Relaxed structures: Sn2S3

In Sn2S3, every Sn atom was replaced by Ti, Ge, In or Bi. Each began in the structure of Sn2S3, and the atoms and the lattice relaxed within its symmetry.

Sn2S3 (C2/m), relaxed in r2SCAN+rVV10 (our DFT code):
{"group": "C2/m", "cell": {"a": 6.668, "b": 3.85, "c": 9.26, "beta": 103.84}, "sites": [["S", "2a", 0, 0, 0], ["S", "4i", 0.2201, 0, 0.6594], ["Sn", "4i", 0.1037, 0.5, 0.8104]]}

Sn2S3 (C2/m), relaxed in optB86b-vdW (VASP):
{"group": "C2/m", "cell": {"a": 6.705, "b": 3.87, "c": 9.186, "beta": 103.99}, "sites": [["S", "2a", 0, 0, 0], ["S", "4i", 0.218, 0, 0.652], ["Sn", "4i", 0.1027, 0.5, 0.8072]]}

Sn2S3 (C2/m), relaxed in LDA (CP2K):
{"group": "C2/m", "cell": {"a": 6.6, "b": 3.811, "c": 8.86, "beta": 104.31}, "sites": [["S", "2a", 0, 0, 0], ["S", "4i", 0.2151, 0, 0.6442], ["Sn", "4i", 0.1012, 0.5, 0.8032]]}

Ti2S3 (R-3m), relaxed in r2SCAN+rVV10 (our DFT code):
{"group": "R-3m", "cell": {"a": 3.463, "c": 25.632}, "sites": [["S", "3a", 0, 0, 0], ["S", "6c", 0, 0, 0.2238], ["Ti", "6c", 0, 0, 0.39]]}

Ti2S3 (R-3m), relaxed in rVV10 (our DFT code) (doubtful: it relaxed to a cell whose proportions differ from the given one's by over 8%):
{"group": "R-3m", "cell": {"a": 3.506, "c": 25.695}, "sites": [["S", "3b", 0, 0, 0.5], ["S", "6c", 0, 0, 0.2773], ["Ti", "6c", 0, 0, 0.109]]}

Ti2S3 (started in R-3m), relaxed in optB86b-vdW (VASP):
{"group": "C2/m", "cell": {"a": 5.981, "b": 3.454, "c": 8.718, "beta": 103.23}, "sites": [["S", "2a", 0, 0, 0], ["S", "4i", 0.2223, 0, 0.6675], ["Ti", "4i", 0.1098, 0.5, 0.8298]]}

Ti2S3 (started in R-3m), relaxed in LDA (CP2K):
{"group": "C2/m", "cell": {"a": 5.862, "b": 3.385, "c": 8.462, "beta": 103.36}, "sites": [["S", "2a", 0, 0, 0], ["S", "4i", 0.2205, 0, 0.6618], ["Ti", "4i", 0.1098, 0.5, 0.8292]]}

Ge2S3 (started in C2/m), relaxed in rVV10 (our DFT code) (doubtful: it relaxed to a cell whose proportions differ from the given one's by over 8%):
{"group": "R-3m", "cell": {"a": 3.65, "c": 26.264}, "sites": [["Ge", "6c", 0, 0, 0.3966], ["S", "3a", 0, 0, 0], ["S", "6c", 0, 0, 0.2201]]}

Ge2S3 (C2/m), relaxed in optB86b-vdW (VASP):
{"group": "C2/m", "cell": {"a": 6.227, "b": 3.595, "c": 8.951, "beta": 103.33}, "sites": [["Ge", "4i", 0.1048, 0.5, 0.8139], ["S", "2a", 0, 0, 0], ["S", "4i", 0.2213, 0, 0.6627]]}

In2S3 (R-3m), unstable to distortion according to a learned potential, relaxed in r2SCAN+rVV10 (our DFT code):
{"group": "R-3m", "cell": {"a": 3.8, "c": 26.879}, "sites": [["In", "6c", 0, 0, 0.3995], ["S", "3a", 0, 0, 0], ["S", "6c", 0, 0, 0.2217]]}

In2S3 (R-3m), unstable to distortion according to a learned potential, relaxed in rVV10 (our DFT code) (doubtful: it relaxed to a cell whose proportions differ from the given one's by over 8%):
{"group": "R-3m", "cell": {"a": 3.876, "c": 26.678}, "sites": [["In", "6c", 0, 0, 0.4012], ["S", "3a", 0, 0, 0], ["S", "6c", 0, 0, 0.2189]]}

In2S3 (started in R-3m), unstable to distortion according to a learned potential, relaxed in optB86b-vdW (VASP):
{"group": "C2/m", "cell": {"a": 6.62, "b": 3.822, "c": 9.146, "beta": 103.95}, "sites": [["In", "4i", 0.0996, 0.5, 0.799], ["S", "2a", 0, 0, 0], ["S", "4i", 0.2198, 0, 0.6592]]}

Bi2S3 (C2/m), relaxed in r2SCAN+rVV10 (our DFT code):
{"group": "C2/m", "cell": {"a": 6.957, "b": 4.016, "c": 9.65, "beta": 103.93}, "sites": [["Bi", "4i", 0.1003, 0.5, 0.801], ["S", "2a", 0, 0, 0], ["S", "4i", 0.2159, 0, 0.6482]]}

Bi2S3 (started in C2/m), relaxed in rVV10 (our DFT code) (doubtful: it relaxed to a cell whose proportions differ from the given one's by over 8%):
{"group": "R-3m", "cell": {"a": 4.087, "c": 27.831}, "sites": [["Bi", "6c", 0, 0, 0.4012], ["S", "3a", 0, 0, 0], ["S", "6c", 0, 0, 0.2133]]}

Bi2S3 (C2/m), relaxed in optB86b-vdW (VASP):
{"group": "C2/m", "cell": {"a": 6.975, "b": 4.027, "c": 9.553, "beta": 104.02}, "sites": [["Bi", "4i", 0.0999, 0.5, 0.7992], ["S", "2a", 0, 0, 0], ["S", "4i", 0.2144, 0, 0.642]]}

Bi2S3 (started in C2/m), relaxed in LDA (CP2K):
{"group": "R-3m", "cell": {"a": 3.983, "c": 26.689}, "sites": [["Bi", "6c", 0, 0, 0.0982], ["S", "3b", 0, 0, 0.5], ["S", "6c", 0, 0, 0.2899]]}

In2S3 (C2/m), held on the lattice of Sn2S3, relaxed in r2SCAN+rVV10 (our DFT code):
{"group": "C2/m", "cell": {"a": 6.669, "b": 3.849, "c": 9.26, "beta": 103.85}, "sites": [["In", "4i", 0.1009, 0.5, 0.8027], ["S", "2a", 0, 0, 0], ["S", "4i", 0.2233, 0, 0.6693]]}

In2S3 (C2/m), held on the lattice of Sn2S3, relaxed in rVV10 (our DFT code) (doubtful: it relaxed to a cell whose proportions differ from the given one's by over 8%):
{"group": "C2/m", "cell": {"a": 6.831, "b": 3.946, "c": 9.189, "beta": 104.3}, "sites": [["In", "4i", 0.0992, 0.5, 0.797], ["S", "2a", 0, 0, 0], ["S", "4i", 0.2206, 0, 0.6608]]}

In2S3 (C2/m), held on the lattice of Sn2S3, relaxed in LDA (CP2K):
{"group": "C2/m", "cell": {"a": 6.6, "b": 3.811, "c": 8.859, "beta": 104.31}, "sites": [["In", "4i", 0.0991, 0.5, 0.7968], ["S", "2a", 0, 0, 0], ["S", "4i", 0.219, 0, 0.6558]]}
